Orthorhombic Cd3ZnTe4 from first principles

The starting structure is that of CdTe (P6_3mc), with 1/4 of the Cd replaced by Zn in one ordered arrangement.

Our DFT code relaxed the cell in HSE06, with our DFT code's soft PAW datasets, plane waves to 420 eV, Gaussian smearing of 0.02 eV. A copy was also relaxed with r2SCAN (our DFT code) and the machine-learned potential PET-OMAD-S.

Computing times, on virtual CPUs of a shared AMD EPYC server
Method | k-points | One run
HSE06 (our DFT code) | 5×2×3 | 1.8 min on 6 CPUs
HSE06 (VASP) | 4×1×2 | not given
r2SCAN (our DFT code) | 5×2×3 | 1.7 min on 2 CPUs
r2SCAN+rVV10 (our DFT code) | 5×2×3 | 61 s on 2 CPUs
PET-OMAD-S | n/a | under 1 s on 1 CPU
One run is the wall time to compute the 16-atom cell from scratch, at fixed geometry with those k-points, plus any analysis of its bands, orbitals and charges, which differs between methods. Semilocal runs correct the energies, forces and stresses of HSE06 (VASP) for a coarse k-mesh, and a single run's time leaves them out.

Spin-orbit coupling is left out of the properties listed below, though the crystal holds Te.

data_Cd3ZnTe4
_symmetry_space_group_name_H-M 'Pmc21'
_symmetry_Int_Tables_number 26
_cell_length_a 4.554
_cell_length_b 15.824
_cell_length_c 7.48
_cell_angle_alpha 90
_cell_angle_beta 90
_cell_angle_gamma 90
loop_
_atom_site_label
_atom_site_fract_x
_atom_site_fract_y
_atom_site_fract_z
Zn1 0 0.1648 0.0004
Cd1 0.5 0.0801 0.4986
Cd2 0.5 0.5885 0.4982
Cd3 0 0.6707 0.0009
Te1 0 0.163 0.6422
Te2 0.5 0.0906 0.1173
Te3 0.5 0.5812 0.1206
Te4 0 0.323 0.1217

At 0 K, PBEsol in our DFT code finds no imaginary vibration at the zone centre.

Property | HSE06 | r2SCAN | PET-OMAD-S
Band gap (eV) | 1.63 | 1.28 | n/a
Formation energy (eV/atom) | −0.594 | −0.555 | −0.378
Volume per atom (Å³) | 33.69 | 33.50 | 32.58
Bulk modulus (GPa) | n/a | n/a | 42

In HSE06 the gap is direct; the valence edge is mainly Te p; the conduction edge is mainly Te s and Cd s. Local-orbital PBEsol in the program GPAW disagrees on the band gap, giving 0.67 eV. SOGGA typically makes a semiconductor's gap 1.2 eV too narrow. SOGGA in the program VASP disagrees on the band gap, giving 0.68 eV.